Relaxed structures: NiCuAl2

Biaxial strain was applied to NiCuAl2 in the (001) plane. Positive strain is tensile. The atoms and the rest of the lattice relaxed, so that the only stress is the imposed one.

NiCuAl2 (P4/mmm), +1.2% biaxial strain in the (001) plane, relaxed in PBEsol (Quantum ESPRESSO) (doubtful):
{"group": "P4/mmm", "cell": {"a": 2.927, "c": 5.757}, "sites": [["Al", "2h", 0.5, 0.5, 0.2602], ["Cu", "1a", 0, 0, 0], ["Ni", "1b", 0, 0, 0.5]]}

NiCuAl2 (P4/mmm), +2.4% biaxial strain in the (001) plane, relaxed in PBEsol (Quantum ESPRESSO) (doubtful):
{"group": "P4/mmm", "cell": {"a": 2.962, "c": 5.658}, "sites": [["Al", "2h", 0.5, 0.5, 0.2599], ["Cu", "1a", 0, 0, 0], ["Ni", "1b", 0, 0, 0.5]]}

NiCuAl2 (P4/mmm), +3.6% biaxial strain in the (001) plane, relaxed in PBEsol (Quantum ESPRESSO) (doubtful):
{"group": "P4/mmm", "cell": {"a": 2.997, "c": 5.578}, "sites": [["Al", "2h", 0.5, 0.5, 0.2595], ["Cu", "1a", 0, 0, 0], ["Ni", "1b", 0, 0, 0.5]]}

NiCuAl2 (P4/mmm), +3.6% biaxial strain in the (001) plane, other dimensions held, relaxed in PBEsol (Quantum ESPRESSO) (doubtful):
{"group": "P4/mmm", "cell": {"a": 2.997, "c": 5.846}, "sites": [["Al", "2h", 0.5, 0.5, 0.2614], ["Cu", "1a", 0, 0, 0], ["Ni", "1b", 0, 0, 0.5]]}
